Trigonal Al6As2PSb3 from first principles

Al6As2PSb3 was built from Al2AsSb (P3m1; itself made from AlAs by substitution) by replacing 33.3% of the As by P in an ordered pattern.

How was it computed?
PBEsol: plane-wave DFT (VASP), gave the structure
G0W0@PBE: many-body GW (VASP), at the PBEsol geometry
SevenNet-0+D3(BJ): machine-learned potential, relaxed for itself

Computing times, on virtual CPUs of a shared server
Method | k-points | One run
PBEsol (VASP) | 4×4×4 | not given
SCAN (VASP) | 4×4×4 | not given
HSE06@PBE (GPAW) | 2×2×2 | 76 s on 2 CPUs
G0W0@PBE (VASP) | 2×2×2 | not given
SevenNet-0+D3(BJ) | n/a | under 1 s on 1 CPU
One run is the wall time to compute the 12-atom cell from scratch, at fixed geometry with those k-points, plus any analysis of its bands, orbitals and charges, which differs between methods.

The G0W0@PBE gap is rough, as its k-mesh is coarse. The formation energy's elemental references include orthorhombic P.

Where are the atoms?
The crystal is trigonal (P31m). Its primitive cell in POSCAR format:
Al6As2PSb3
1.0
0 0 6.8489
0 7.1858 0
-6.2231 -3.5929 0
Al P As Sb
6 1 2 3
Direct
0.0298 0.3333 0
0.0165 0.6667 0.6667
0.0165 0 0.3333
0.4821 0.0089 0.6755
0.4821 0.3333 0.3245
0.4821 0.6578 0
0.378 0.3333 0
0.3773 0.6667 0.6667
0.3773 0 0.3333
0.8715 0.0033 0.67
0.8715 0.3333 0.33
0.8715 0.6633 0

What does the calculation predict?
Method | Band gap (eV) | Formation energy (eV/atom) | Volume per atom (Å³) | Bulk modulus (GPa)
PBEsol | 0.27 | −0.238 | 25.52 | 62
G0W0@PBE | 1.05 | n/a | n/a | n/a
SevenNet-0+D3(BJ) | n/a | −0.252 | 25.16 | 65

The PBEsol gap is so narrow that the bands may be crossed or inverted.

What is known of its stability?
At 0 K, PBEsol finds no imaginary vibration at the zone centre.